Relaxed structures: TiPtSi2

The amount of Ge in TiPtSi2 was varied, by putting it in place of one Si atom (site 1 of 2) in cells of 32, 16 and 8 atoms. In each cell the atoms and the lattice relaxed.

Ge substituting for Si (site 1 of 2) in TiPtSi2 (Pmn21), 6.25% Ge, relaxed in PBE (VASP):
32
Lattice="0 5.5186 6.3091 0 -5.5398 6.3276 7.1472 -5.5292 0.0093" pbc="T T T"
Pt 1.787 -1.443 1.159
Ti 5.354 -4.286 2.011
Si 7.141 -6.136 2.722
Si 3.58 -0.607 2.713
Si 1.787 -2.275 3.618
Si 5.365 -2.282 3.602
Pt 3.565 -4.093 4.316
Pt 7.108 -4.079 4.283
Ti 3.574 -6.786 5.18
Ti 7.128 -6.799 5.177
Ti 3.593 -1.27 5.167
Ti -0.001 4.272 5.162
Si 1.787 -4.943 5.88
Si 5.36 -4.934 5.869
Ge 1.787 0.555 5.87
Si 5.361 0.595 5.86
Si 0 -3.266 6.774
Si 3.574 -3.266 6.774
Si 7.121 -3.233 6.777
Si 3.599 2.296 6.768
Pt 5.37 -6.975 7.482
Pt 1.787 -1.5 7.519
Pt 5.351 -1.445 7.473
Ti 1.787 -4.3 8.332
Ti 5.366 -4.297 8.329
Ti 1.787 1.255 8.336
Si 0.01 -0.615 9.036
Si 3.564 -0.615 9.036
Si 1.787 -2.317 9.946
Si 5.356 -2.292 9.921
Pt 3.613 -4.09 10.601
Pt 0.009 1.426 10.625

Ge substituting for Si (site 1 of 2) in TiPtSi2 (Pmn21), 12.5% Ge, relaxed in PBE (VASP):
16
Lattice="-3.5827 5.5355 -0.0189 -3.5827 -5.5355 0.0189 3.5827 -0.0215 6.328" pbc="T T T"
Si -3.61 2.301 0.449
Si -3.556 -3.235 0.467
Pt -1.791 -1.482 1.204
Pt -5.374 -1.443 1.165
Ti -1.791 -4.306 2.022
Ti -1.791 1.263 2.01
Si -3.571 -0.61 2.725
Si -0.011 -0.61 2.725
Si -1.791 -2.32 3.626
Si -1.791 3.266 3.601
Pt -3.54 1.448 4.277
Pt -0.043 1.448 4.277
Ti -0.016 -1.279 5.179
Ti 0.016 4.256 5.16
Ge 1.791 0.547 5.869
Si -1.791 0.583 5.868

Ge substituting for Si (site 1 of 2) in TiPtSi2 (Pmn21), 25% Ge, relaxed in PBE (VASP):
8
Lattice="3.5948 0 0 0 5.5547 -0.037 0 -0.0421 6.3519" pbc="T T T"
Si 0 2.329 0.452
Pt 1.797 4.067 1.185
Ti 1.797 1.244 2.01
Si 0 4.934 2.708
Si 1.797 3.24 3.609
Pt 0 1.461 4.251
Ti 0 4.245 5.164
Ge 1.797 0.53 5.882
